TbSm2Ni12Zn3 (P6/mmm)

The starting structure is that of TbCo4Ga (P6/mmm), with the Tb on one of its sites replaced by Sm, Co replaced by Ni, and Ga replaced by Zn.

Method
VASP relaxed the atoms and the lattice in PBE, with PBE PAW potentials (Ni_pv, Zn, Sm_3, Tb_3), a 520 eV cutoff, Gaussian smearing of 0.1 eV and 4×4×7 k-points along the computed cell's own vectors. The spins are collinear and spin–orbit coupling is left out, so no moment has an orbital part. An atom's moment is the part within a sphere round it, so the atoms' moments needn't add up to the cell's.

Computing times, on virtual CPUs of a shared server
Method | k-points | Work | Runs | Total CPU time
PBE (VASP) | 4×4×7 | 1 cell of 18 atoms, relaxed | 5 | 3 h
A total includes any relaxation, mostly from another method's geometry, and further runs for band edges, spin states, other properties or references, whose cells and meshes can differ.

The 4f electrons of Sm are frozen in the core, as in Sm³⁺, so no computed moment includes theirs. By Hund's rules the free ion has 0.71 μB, from spin and orbit together, and a crystal's field can lower that. The 4f electrons of Tb are frozen in the core, as in Tb³⁺, so no computed moment includes theirs. By Hund's rules the free ion has 9 μB, from spin and orbit together, and a crystal's field can lower that. The PBE formation energy is against the pure elements, each relaxed by the same method, and has no fitted corrections. In a test on known compounds, such values lay typically 0.05 eV per atom from measured enthalpies, and over 0.18 in one case of ten. It doesn't show whether the crystal is stable against other compounds.

Structure
The crystal is hexagonal, P6/mmm (No. 191), with a = 8.602 Å, c = 4.004 Å. These and the sites are of the conventional cell, and the computed one has 18 atoms.

Element | Site | Position | Spin moment in PBE, without the 4f electrons of Sm and Tb (μB)
Ni | 6j | 0, 0.3227, 0 | 0.00
Ni | 6m | 0.1650, 0.3300, 1/2 | 0.00
Zn | 3g | 0, 1/2, 1/2 | 0.00
Sm | 2c | 1/3, 2/3, 0 | 0.00
Tb | 1a | 0, 0, 0 | 0.00

Results
Property | Method and value
Net spin moment of the 18-atom cell, without the 4f electrons of Sm and Tb | PBE gives 0.00 μB
Formation energy | PBE gives −0.378 eV/atom
Volume | PBE gives 14.26 Å³ per atom

In PBE the state given has no atom with a moment of 0.1 μB or more, and no gap or one of under 0.1 eV. Its spins started with sizes of 1.5 μB on Ni. The crystal was first relaxed from a start with parallel spins, and two other patterns of signs were then tried at that geometry. Both ended with much the same moments as the first. An order that wasn't tried may lie lower. The relaxation kept the symmetry of the atoms and their starting spins. Any distortions of under 0.02 Å were then averaged out.